Relaxed structures: GaAlN2

In GaAlN2, every N atom was replaced by P, As or Sb. Each began in the structure of GaAlN2, and the atoms and the lattice relaxed within its symmetry.

GaAlP2 (Pmc21), relaxed in PBEsol (VASP):
{"group": "Pmc2_1", "cell": {"a": 3.849, "b": 6.66, "c": 6.332}, "sites": [["Al", "2b", 0.5, 0.1668, 0.5001], ["Ga", "2a", 0, 0.334, 0.9991], ["P", "2a", 0, 0.3336, 0.6257], ["P", "2b", 0.5, 0.1677, 0.1251]]}

GaAlAs2 (Pmc21), relaxed in PBEsol (VASP):
{"group": "Pmc2_1", "cell": {"a": 4.003, "b": 6.924, "c": 6.586}, "sites": [["Al", "2b", 0.5, 0.1669, 0.4999], ["As", "2a", 0, 0.3332, 0.6255], ["As", "2b", 0.5, 0.1673, 0.1254], ["Ga", "2a", 0, 0.334, 0.9992]]}
